GaAl3As3Sb (P3m1)

The starting structure is that of AlAs (P6_3mc), with 1/4 of the As replaced by Sb and 1/4 of the Al replaced by Ga in one ordered arrangement.

Our DFT code relaxed the cell in HSE06, with our DFT code's soft PAW datasets, plane waves to 420 eV, Gaussian smearing of 0.02 eV. A copy was also relaxed with r2SCAN (our DFT code) and the machine-learned potential PET-MAD-S 1.6.

Computing times, on virtual CPUs of a shared AMD EPYC server
Method | k-points | One run
HSE06 (our DFT code) | 7×7×2 | 98 s on 2 CPUs
r2SCAN (our DFT code) | 7×7×2 | 42 s on 1 CPU
MS2 (GPAW) | 7×7×2 | not given
rMGGAC (VASP) | 7×7×2 | not given
B1WC (VASP) | 5×5×2 | not given
PET-MAD-S 1.6 | n/a | under 1 s on 1 CPU
One run is the wall time to compute the 8-atom cell from scratch, at fixed geometry with those k-points, plus any analysis of its bands, orbitals and charges, which differs between methods. Semilocal runs correct the energies, forces and stresses of B1WC (VASP) for a coarse k-mesh, and a single run's time leaves them out.

Spin-orbit coupling is left out of the properties listed below, though the crystal holds Sb. A review of the runs doubts the band gap from rMGGAC (VASP), as the run may have ended in a false, metastable or unconverged electronic or spin state.

The crystal is trigonal (P3m1). Its primitive cell in JSON:
{"lattice_angstrom": [[-2.0464, 3.5445, 0.0], [-2.0464, -3.5445, 0.0], [0.0, 0.0, 13.4956]], "species": ["Al", "Al", "Al", "Ga", "As", "As", "As", "Sb"], "fractional": [[0.3333, 0.6667, 0.013], [0.6667, 0.3333, 0.254], [0.6667, 0.3333, 0.7384], [0.3333, 0.6667, 0.4972], [0.3333, 0.6667, 0.1958], [0.6667, 0.3333, 0.4373], [0.3333, 0.6667, 0.6807], [0.6667, 0.3333, 0.9356]]}

Property | HSE06 | r2SCAN | PET-MAD-S 1.6
Band gap (eV) | 0.89 | 0.53 | n/a
Formation energy (eV/atom) | −0.462 | −0.455 | −0.443
Volume per atom (Å³) | 24.47 | 24.43 | 24.51
Bulk modulus (GPa) | n/a | n/a | 62

In HSE06 the gap is direct. rMGGAC in the program VASP disagrees on the band gap, giving 1.51 eV. Local-orbital LDA in the program PySCF disagrees on the band gap, giving 0.07 eV.

At 0 K, HSE06 finds no imaginary vibration at the zone centre.